Relaxed structures: InBNP

In InBNP, every P atom was replaced by As or Sb. Each began in the structure of InBNP, and the atoms and the lattice relaxed within its symmetry.

InBNP (P3m1), unstable to distortion according to a learned potential, relaxed in rev-vdW-DF2 (VASP):
{"group": "P3m1", "cell": {"a": 2.925, "c": 14.89}, "sites": [["B", "1a", 0, 0, 0.0552], ["B", "1a", 0, 0, 0.9253], ["In", "1a", 0, 0, 0.282], ["In", "1a", 0, 0, 0.725], ["N", "1b", "1/3", "2/3", 0.4743], ["N", "1b", "1/3", "2/3", 0.9073], ["P", "1c", "2/3", "1/3", 0.1008], ["P", "1c", "2/3", "1/3", 0.5301]]}

InBNAs (P3m1), unstable to distortion according to a learned potential, relaxed in rev-vdW-DF2 (VASP):
{"group": "P3m1", "cell": {"a": 2.975, "c": 15.567}, "sites": [["As", "1c", "2/3", "1/3", 0.1056], ["As", "1c", "2/3", "1/3", 0.5332], ["B", "1a", 0, 0, 0.0314], ["B", "1a", 0, 0, 0.9216], ["In", "1a", 0, 0, 0.2992], ["In", "1a", 0, 0, 0.749], ["N", "1b", "1/3", "2/3", 0.4684], ["N", "1b", "1/3", "2/3", 0.8917]]}

InBNSb (P3m1), unstable to distortion according to a learned potential, relaxed in rev-vdW-DF2 (VASP):
{"group": "P3m1", "cell": {"a": 3.109, "c": 16.08}, "sites": [["B", "1a", 0, 0, 0.0199], ["B", "1a", 0, 0, 0.9158], ["In", "1a", 0, 0, 0.3289], ["In", "1a", 0, 0, 0.7507], ["N", "1b", "1/3", "2/3", 0.454], ["N", "1b", "1/3", "2/3", 0.8852], ["Sb", "1c", "2/3", "1/3", 0.1118], ["Sb", "1c", "2/3", "1/3", 0.5338]]}

InBNAs (P3m1), held on the lattice of InBNP, relaxed in rev-vdW-DF2 (VASP):
{"group": "P3m1", "cell": {"a": 2.925, "c": 14.895}, "sites": [["As", "1c", "2/3", "1/3", 0.1109], ["As", "1c", "2/3", "1/3", 0.5366], ["B", "1a", 0, 0, 0.033], ["B", "1a", 0, 0, 0.9183], ["In", "1a", 0, 0, 0.3074], ["In", "1a", 0, 0, 0.7384], ["N", "1b", "1/3", "2/3", 0.4659], ["N", "1b", "1/3", "2/3", 0.8895]]}
